Relaxed structures: Au3In

One point defect at a time was put into Au3In: In vacancy; Au vacancy (site 1 of 2). The perfect cell has 32 atoms. Its lattice was held, and the atoms relaxed.

A neutral In vacancy in Au3In (Pmmn), 32-atom cell, relaxed in PBEsol (VASP):
{"group": "Imm2", "cell": {"a": 9.413, "b": 11.822, "c": 10.289}, "sites": [["Au", "4c", 0.2464, 0.5, 0.9201], ["Au", "4c", 0.249, 0.5, 0.416], ["Au", "4d", 0, 0.1267, 0.833], ["Au", "4d", 0, 0.1276, 0.3287], ["Au", "4d", 0, 0.2506, 0.5847], ["Au", "4d", 0, 0.259, 0.0829], ["Au", "4d", 0, 0.3769, 0.8386], ["Au", "4d", 0, 0.3777, 0.3286], ["Au", "8e", 0.2471, 0.3783, 0.1663], ["Au", "8e", 0.2498, 0.1249, 0.1671], ["In", "2a", 0, 0, 0.0818], ["In", "2a", 0, 0, 0.5804], ["In", "2b", 0, 0.5, 0.5863], ["In", "8e", 0.2498, 0.2483, 0.4173]]}

A neutral Au vacancy (site 1 of 2) in Au3In (Pmmn), 32-atom cell, relaxed in PBEsol (VASP):
{"group": "Imm2", "cell": {"a": 9.413, "b": 11.822, "c": 10.289}, "sites": [["Au", "2a", 0, 0, 0.1642], ["Au", "2a", 0, 0, 0.6672], ["Au", "2b", 0, 0.5, 0.1686], ["Au", "4d", 0, 0.1218, 0.4186], ["Au", "4d", 0, 0.1257, 0.9135], ["Au", "4d", 0, 0.3774, 0.421], ["Au", "4d", 0, 0.3778, 0.9169], ["Au", "8e", 0.2478, 0.3768, 0.5823], ["Au", "8e", 0.2491, 0.1267, 0.5846], ["Au", "8e", 0.2493, 0.2481, 0.3343], ["In", "4c", 0.2423, 0.5, 0.8263], ["In", "4c", 0.2497, 0.5, 0.334], ["In", "4d", 0, 0.2488, 0.1672], ["In", "4d", 0, 0.2608, 0.6659]]}
